Relaxed structures: MoGe2

In MoGe2, a fraction x of the Mo atoms was replaced by V. Every composition used one cell of 12 atoms with 4 of these sites, and the atoms and the lattice relaxed.

VMo3Ge8 (Immm), relaxed in PBEsol (GPAW):
{"group": "Immm", "cell": {"a": 4.643, "b": 8.19, "c": 9.288}, "sites": [["Ge", "4g", 0, 0.3355, 0], ["Ge", "4h", 0, 0.3395, 0.5], ["Ge", "8l", 0, 0.1613, 0.2474], ["Mo", "2c", 0, 0, 0.5], ["Mo", "4j", 0, 0.5, 0.2496], ["V", "2a", 0, 0, 0]]}

VMoGe4 (Cmmm), relaxed in r2SCAN (VASP):
{"group": "Cmmm", "cell": {"a": 4.661, "b": 8.183, "c": 4.652}, "sites": [["Ge", "4i", 0, 0.3396, 0], ["Ge", "4j", 0, 0.163, 0.5], ["Mo", "2a", 0, 0, 0], ["V", "2c", 0, 0.5, 0.5]]}

VMoGe4 (Cmmm), relaxed in PBEsol (GPAW):
{"group": "Cmmm", "cell": {"a": 4.634, "b": 8.179, "c": 4.626}, "sites": [["Ge", "4i", 0, 0.3394, 0], ["Ge", "4j", 0, 0.1631, 0.5], ["Mo", "2a", 0, 0, 0], ["V", "2c", 0, 0.5, 0.5]]}

V3MoGe8 (Immm), relaxed in PBEsol (GPAW):
{"group": "Immm", "cell": {"a": 4.609, "b": 8.179, "c": 9.213}, "sites": [["Ge", "4g", 0, 0.1625, 0], ["Ge", "4h", 0, 0.1591, 0.5], ["Ge", "8l", 0, 0.3379, 0.2475], ["Mo", "2b", 0, 0.5, 0.5], ["V", "2d", 0, 0.5, 0], ["V", "4i", 0, 0, 0.2507]]}

VGe2 (Fmmm), relaxed in r2SCAN (VASP) (doubtful):
{"group": "Fmmm", "cell": {"a": 4.608, "b": 4.608, "c": 8.175}, "sites": [["Ge", "8i", 0, 0, 0.339], ["V", "4a", 0, 0, 0]]}

VGe2 (started in Fmmm), relaxed in PBEsol (GPAW):
{"group": "I4/mmm", "cell": {"a": 3.243, "c": 8.183}, "sites": [["Ge", "4e", 0, 0, 0.339], ["V", "2a", 0, 0, 0]]}
